Crystal record: La3Bi2Se (P-3m1)

The starting structure is a calculated one from the Open Quantum Materials Database.

Method
Our DFT code relaxed the cell in PBEsol, with our DFT code's soft PAW datasets, plane waves to 420 eV, Gaussian smearing of 0.1 eV. That geometry also served for the hybrid HSE06 (our DFT code). A copy was also relaxed with the machine-learned potential PET-OMat-S.

Computing times, on virtual CPUs of a shared AMD EPYC server
Method | k-points | One run
PBEsol (our DFT code) | 10×10×4 | 30 s on 1 CPU
r2SCAN (our DFT code) | 10×10×4 | 36 s on 1 CPU
r2SCAN-L (VASP) | 10×10×4 | not given
HSE06 (our DFT code) | 10×10×4 | 60 s on 8 CPUs
HSE03 (our DFT code) | 10×10×4 | 58 s on 8 CPUs
PET-OMat-S | n/a | under 1 s on 1 CPU
One run is the wall time to compute the 6-atom cell from scratch, at fixed geometry with those k-points, plus any analysis of its bands, orbitals and charges, which differs between methods.

HSE06 tends to make a metal's bands too wide and its moments too large, so a GGA is often nearer to measurement. The density of states is a broadened average over interpolated bands, and can be 20% or more from the value at the Fermi level itself.

Structure
The crystal is trigonal (P-3m1). Its primitive cell in POSCAR format:
La3Bi2Se
1.0
4.5205 0 0
-2.2603 3.9149 0
0 0 11.0105
Se La Bi
1 3 2
Direct
0 0 0.5
0 0 0
0.3333 0.6667 0.35
0.6667 0.3333 0.65
0.3333 0.6667 0.8243
0.6667 0.3333 0.1757

Stability
At 0 K, PBEsol finds no imaginary vibration at the zone centre.

Properties
Property | Method and value
Formation energy (eV/atom) | PBEsol gives −1.367, PET-OMat-S gives −1.342
Volume per atom (Å³) | PBEsol gives 32.48, PET-OMat-S gives 33.95
Bulk modulus (GPa) | PBEsol gives 59, PET-OMat-S gives 53
Density of states at E_F (states/eV per atom) | PBEsol gives 0.38, HSE06 gives 0.29
Shear modulus (GPa) | PBEsol gives 32, PET-OMat-S gives 27
Debye temperature from elasticity (K) | PBEsol gives 209, PET-OMat-S gives 195

It has no band gap in PBEsol, and the states at the Fermi level are mainly La d. It has none in HSE06 or HSE03 either. PBEsol in the program GPAW has no result, as it didn't converge within the allowed steps. LDA in the program GPAW has no result, as it didn't converge within the allowed steps.